Relaxed structures: K2TaNbO6

In K2TaNbO6, one Ta atom in 4 was replaced by Mo or Hf. All runs used one cell of 40 atoms, in which the atoms and the lattice relaxed.

K2TaNbO6 (Cm), relaxed in r2SCAN+D3(BJ)-ATM:
{"group": "Cm", "cell": {"a": 5.658, "b": 5.651, "c": 7.984, "beta": 90.07}, "sites": [["K", "2a", 0.4831, 0.5, 0.5086], ["K", "2a", 0.4838, 0.5, 0.0085], ["Nb", "2a", 0.4979, 0, 0.2547], ["O", "2a", 0.473, 0, 0.5138], ["O", "2a", 0.4731, 0, 0.0133], ["O", "4b", 0.2206, 0.2506, 0.263], ["O", "4b", 0.2247, 0.2506, 0.7633], ["Ta", "2a", 0.4854, 0, 0.755]]}

K2TaNbO6 (Cm), relaxed in HSE06:
{"group": "Cm", "cell": {"a": 5.67, "b": 5.657, "c": 7.988, "beta": 90.13}, "sites": [["K", "2a", 0.4842, 0.5, 0.5083], ["K", "2a", 0.4851, 0.5, 0.0079], ["Nb", "2a", 0.0012, 0.5, 0.2536], ["O", "2a", 0.4721, 0, 0.5145], ["O", "2a", 0.4723, 0, 0.0148], ["O", "4b", 0.2188, 0.2525, 0.2631], ["O", "4b", 0.2235, 0.2512, 0.7636], ["Ta", "2a", 0.4876, 0, 0.7541]]}

Mo substituting for Ta in K2TaNbO6 (Cm), 1 in 4, spin-polarized, relaxed in r2SCAN:
40
Lattice="-5.6508 5.6474 -0.0115 5.6508 5.6474 0.0115 -5.6349 0 -7.9797" pbc="T T T"
O -5.762 2.83 -7.9
K -2.919 2.829 -7.891
O -8.59 5.647 -7.899
K -5.741 5.647 -7.896
O -2.934 5.647 -7.933
K -0.098 5.647 -7.884
O -5.762 8.465 -7.9
K -2.919 8.466 -7.891
O -4.383 1.41 -5.892
Nb -5.667 2.824 -5.907
O -7.211 4.236 -5.894
O -4.383 4.238 -5.908
O -1.56 4.236 -5.905
Nb -8.495 5.647 -5.906
Nb -2.844 5.647 -5.898
O -7.211 7.059 -5.894
O -4.383 7.057 -5.908
O -1.56 7.059 -5.905
Nb -5.667 8.471 -5.907
O -4.383 9.885 -5.892
K -2.928 2.818 -3.904
O -0.119 2.83 -3.891
K -5.757 5.647 -3.912
O -2.947 5.647 -3.905
K -0.097 5.647 -3.899
K -2.928 8.476 -3.904
O -0.119 8.465 -3.891
O 2.708 5.647 -3.85
O -1.542 1.402 -1.91
Ta -0.154 2.771 -1.912
O -4.356 4.229 -1.915
O -1.525 4.238 -1.909
O 1.326 4.268 -1.904
Ta -2.925 5.647 -1.912
Mo 2.632 5.647 -1.9
O 1.326 7.027 -1.904
O -4.356 7.066 -1.915
O -1.525 7.057 -1.909
Ta -0.154 8.524 -1.912
O -1.542 9.892 -1.91

Mo substituting for Ta in K2TaNbO6 (Cm), 1 in 4, spin-polarized, relaxed in PBEsol:
40
Lattice="-5.6271 5.6258 -0.0113 5.6271 5.6258 0.0113 -5.6111 0 -7.9672" pbc="T T T"
O -5.737 2.814 -7.888
K -2.908 2.819 -7.875
O -8.55 5.626 -7.884
K -5.715 5.626 -7.881
O -2.919 5.626 -7.928
K -0.101 5.626 -7.868
O -5.737 8.438 -7.888
K -2.908 8.432 -7.875
O -4.356 1.4 -5.878
Nb -5.674 2.813 -5.895
O -7.173 4.216 -5.883
O -4.356 4.226 -5.904
O -1.546 4.216 -5.899
Nb -8.489 5.626 -5.901
Nb -2.862 5.626 -5.887
O -7.173 7.036 -5.883
O -4.356 7.025 -5.904
O -1.546 7.036 -5.899
Nb -5.674 8.439 -5.895
O -4.356 9.852 -5.878
K -2.916 2.806 -3.902
O -0.118 2.814 -3.888
K -5.736 5.626 -3.908
O -2.93 5.626 -3.903
K -0.096 5.626 -3.895
K -2.916 8.445 -3.902
O -0.118 8.438 -3.888
O 2.7 5.626 -3.836
O -1.548 1.385 -1.907
Ta -0.126 2.801 -1.905
O -4.34 4.216 -1.913
O -1.522 4.219 -1.907
O 1.313 4.244 -1.901
Ta -2.928 5.626 -1.91
Mo 2.679 5.626 -1.899
O -4.34 7.035 -1.913
O -1.522 7.033 -1.907
O 1.313 7.007 -1.901
Ta -0.126 8.451 -1.905
O -1.548 9.867 -1.907

Mo substituting for Ta in K2TaNbO6 (Cm), 1 in 4, spin-polarized, relaxed in r2SCAN+D3(BJ)-ATM:
40
Lattice="-5.6366 5.6339 -0.0113 5.6366 5.6339 0.0113 -5.6206 0 -7.967" pbc="T T T"
O -5.747 2.822 -7.889
K -2.913 2.823 -7.878
O -8.568 5.634 -7.886
K -5.726 5.634 -7.883
O -2.926 5.634 -7.921
K -0.099 5.634 -7.871
O -5.747 8.446 -7.889
K -2.913 8.445 -7.878
O -4.368 1.405 -5.882
Nb -5.661 2.817 -5.896
O -7.189 4.224 -5.885
O -4.368 4.23 -5.899
O -1.553 4.224 -5.897
Nb -8.481 5.634 -5.895
Nb -2.845 5.634 -5.888
O -7.189 7.044 -5.885
O -4.368 7.038 -5.899
O -1.553 7.044 -5.897
Nb -5.661 8.451 -5.896
O -4.368 9.863 -5.882
K -2.921 2.811 -3.898
O -0.119 2.822 -3.886
K -5.744 5.634 -3.906
O -2.939 5.634 -3.9
K -0.097 5.634 -3.893
O -0.119 8.446 -3.886
K -2.921 8.457 -3.898
O 2.702 5.634 -3.844
O -1.541 1.396 -1.908
Ta -0.148 2.771 -1.907
O -4.345 4.219 -1.913
O -1.522 4.227 -1.907
O 1.321 4.256 -1.901
Ta -2.919 5.634 -1.909
Mo 2.636 5.634 -1.897
O -4.345 7.048 -1.913
O -1.522 7.04 -1.907
O 1.321 7.012 -1.901
Ta -0.148 8.497 -1.907
O -1.541 9.871 -1.908

Hf substituting for Ta in K2TaNbO6 (Cm), 1 in 4, spin-polarized, relaxed in r2SCAN:
40
Lattice="-5.7123 5.7015 -0.0111 5.7123 5.7015 0.0111 -5.6956 0 -8.0186" pbc="T T T"
O -8.724 5.701 -7.961
O -5.849 2.853 -7.923
K -2.93 2.853 -7.933
K -5.785 5.701 -7.937
K -0.077 5.701 -7.928
K -2.93 8.55 -7.933
O -5.849 8.55 -7.923
O -3.005 5.701 -7.841
O -4.444 1.44 -5.952
O -7.292 4.284 -5.963
O -7.292 7.119 -5.963
O -4.444 9.963 -5.952
Nb -5.692 2.851 -5.943
O -4.444 4.261 -5.902
O -1.58 4.284 -5.891
Nb -8.543 5.701 -5.936
Nb -2.83 5.701 -5.925
O -4.444 7.142 -5.902
O -1.58 7.119 -5.891
Nb -5.692 8.552 -5.943
O 2.699 5.701 -3.996
K -2.939 2.848 -3.924
O -0.145 2.852 -3.923
K -5.797 5.701 -3.929
O -3.02 5.701 -3.9
K -0.08 5.701 -3.919
K -2.939 8.555 -3.924
O -0.145 8.551 -3.923
O -1.528 1.47 -1.915
Ta -0.09 2.814 -1.928
O 1.244 4.238 -1.91
O -4.422 4.272 -1.924
O -1.575 4.29 -1.918
Ta -2.915 5.701 -1.922
Hf 2.73 5.701 -1.91
O -4.422 7.131 -1.924
O -1.575 7.113 -1.918
O 1.244 7.165 -1.91
Ta -0.09 8.589 -1.928
O -1.528 9.933 -1.915

Hf substituting for Ta in K2TaNbO6 (Cm), 1 in 4, spin-polarized, relaxed in PBEsol:
40
Lattice="-5.6917 5.6836 -0.0111 5.6917 5.6836 0.0111 -5.675 0 -8.0055" pbc="T T T"
O -5.826 2.843 -7.908
K -2.921 2.845 -7.917
O -8.688 5.684 -7.943
K -5.766 5.684 -7.921
K -0.078 5.684 -7.913
O -5.826 8.524 -7.908
K -2.921 8.523 -7.917
O -2.994 5.684 -7.828
O -7.26 4.266 -5.953
O -7.26 7.101 -5.953
O -4.421 1.43 -5.944
Nb -5.683 2.841 -5.935
O -4.421 4.253 -5.89
O -1.568 4.266 -5.879
Nb -8.523 5.684 -5.928
Nb -2.832 5.684 -5.915
O -4.421 7.115 -5.89
O -1.568 7.101 -5.879
Nb -5.683 8.526 -5.935
O -4.421 9.937 -5.944
O 2.69 5.684 -3.988
K -2.931 2.838 -3.921
O -0.143 2.842 -3.918
K -5.778 5.684 -3.926
O -3.005 5.684 -3.895
K -0.082 5.684 -3.917
K -2.931 8.529 -3.921
O -0.143 8.525 -3.918
O -1.523 1.463 -1.91
Ta -0.099 2.816 -1.928
O 1.244 4.226 -1.905
O -4.401 4.262 -1.92
O -1.564 4.272 -1.915
Ta -2.923 5.684 -1.919
Hf 2.722 5.684 -1.908
O -4.401 7.105 -1.92
O -1.564 7.095 -1.915
O 1.244 7.141 -1.905
Ta -0.099 8.551 -1.928
O -1.523 9.904 -1.91

Hf substituting for Ta in K2TaNbO6 (Cm), 1 in 4, spin-polarized, relaxed in r2SCAN+D3(BJ)-ATM:
40
Lattice="-5.6972 5.6875 -0.0111 5.6972 5.6875 0.0111 -5.6806 0 -8.0069" pbc="T T T"
O -5.832 2.845 -7.912
K -2.924 2.847 -7.92
O -8.698 5.688 -7.948
K -5.772 5.688 -7.924
K -0.079 5.688 -7.916
O -5.832 8.53 -7.912
K -2.924 8.528 -7.92
O -2.996 5.688 -7.83
O -7.27 4.271 -5.954
O -7.27 7.104 -5.954
O -4.429 1.434 -5.945
Nb -5.682 2.843 -5.933
O -4.429 4.253 -5.893
O -1.573 4.271 -5.882
Nb -8.526 5.688 -5.927
Nb -2.829 5.688 -5.917
O -4.429 7.122 -5.893
O -1.573 7.104 -5.882
Nb -5.682 8.532 -5.933
O -4.429 9.941 -5.945
O 2.693 5.688 -3.99
K -2.934 2.84 -3.919
O -0.144 2.845 -3.918
K -5.784 5.688 -3.924
O -3.009 5.688 -3.895
K -0.082 5.688 -3.914
K -2.934 8.535 -3.919
O -0.144 8.53 -3.918
O -1.523 1.465 -1.913
Ta -0.095 2.813 -1.924
O 1.243 4.228 -1.908
O -4.407 4.263 -1.921
O -1.568 4.278 -1.916
Ta -2.917 5.688 -1.919
Hf 2.723 5.688 -1.908
O -4.407 7.112 -1.921
O -1.568 7.098 -1.916
O 1.243 7.147 -1.908
Ta -0.095 8.562 -1.924
O -1.523 9.91 -1.913
